Relaxed structures: GaP

In GaP, one P atom in 18 was replaced by O, Ge or Te. All runs used one cell of 36 atoms, in which the atoms and the lattice relaxed.

GaP (P3m1), relaxed in PBE (VASP):
{"group": "P3m1", "cell": {"a": 3.882, "c": 6.39}, "sites": [["Ga", "1b", "1/3", "2/3", 0.4999], ["Ga", "1c", "2/3", "1/3", 0.9999], ["P", "1b", "1/3", "2/3", 0.8741], ["P", "1c", "2/3", "1/3", 0.374]]}

O substituting for P in GaP (P3m1), 1 in 18, spin-polarized, relaxed in PBE (VASP):
{"group": "R3m", "cell": {"a": 11.575, "c": 19.022}, "sites": [["Ga", "3a", 0, 0, 0.0663], ["Ga", "3a", 0, 0, 0.3896], ["Ga", "3a", 0, 0, 0.7229], ["Ga", "9b", 0.2044, 0.1022, 0.2173], ["Ga", "9b", 0.221, 0.1105, 0.8909], ["Ga", "9b", 0.2222, 0.4444, 0.2221], ["Ga", "18c", 0.0002, 0.3315, 0.3882], ["O", "3a", 0, 0, 0.1795], ["P", "3a", 0, 0, 0.5139], ["P", "3a", 0, 0, 0.8477], ["P", "9b", 0.219, 0.1095, 0.3436], ["P", "9b", 0.2195, 0.1098, 0.017], ["P", "9b", 0.2217, 0.1109, 0.6803], ["P", "18c", 0.0004, 0.3307, 0.1802]]}

Ge substituting for P in GaP (P3m1), 1 in 18, spin-polarized, relaxed in PBE (VASP):
{"group": "R3m", "cell": {"a": 11.674, "c": 19.234}, "sites": [["Ga", "3a", 0, 0, 0.0552], ["Ga", "3a", 0, 0, 0.3871], ["Ga", "3a", 0, 0, 0.7219], ["Ga", "9b", 0.2209, 0.4419, 0.2237], ["Ga", "9b", 0.2217, 0.4435, 0.8881], ["Ga", "9b", 0.222, 0.444, 0.5553], ["Ga", "18c", 0.0012, 0.3337, 0.0559], ["Ge", "3a", 0, 0, 0.5131], ["P", "3a", 0, 0, 0.1801], ["P", "3a", 0, 0, 0.8469], ["P", "9b", 0.2213, 0.4426, 0.3481], ["P", "9b", 0.222, 0.444, 0.012], ["P", "9b", 0.2221, 0.4441, 0.6802], ["P", "18c", 0.0008, 0.334, 0.847]]}

Te substituting for P in GaP (P3m1), 1 in 18, relaxed in PBE (VASP):
{"group": "R3m", "cell": {"a": 11.801, "c": 19.194}, "sites": [["Ga", "3a", 0, 0, 0.0555], ["Ga", "3a", 0, 0, 0.373], ["Ga", "3a", 0, 0, 0.7212], ["Ga", "9b", 0.2094, 0.4187, 0.227], ["Ga", "9b", 0.2209, 0.1104, 0.8892], ["Ga", "9b", 0.2216, 0.4433, 0.8869], ["Ga", "18c", 0.0006, 0.3323, 0.0554], ["P", "3a", 0, 0, 0.1811], ["P", "3a", 0, 0, 0.8469], ["P", "9b", 0.2204, 0.4409, 0.012], ["P", "9b", 0.2209, 0.4419, 0.3499], ["P", "9b", 0.2219, 0.1109, 0.0143], ["P", "18c", 0.0014, 0.3363, 0.5137], ["Te", "3a", 0, 0, 0.5137]]}
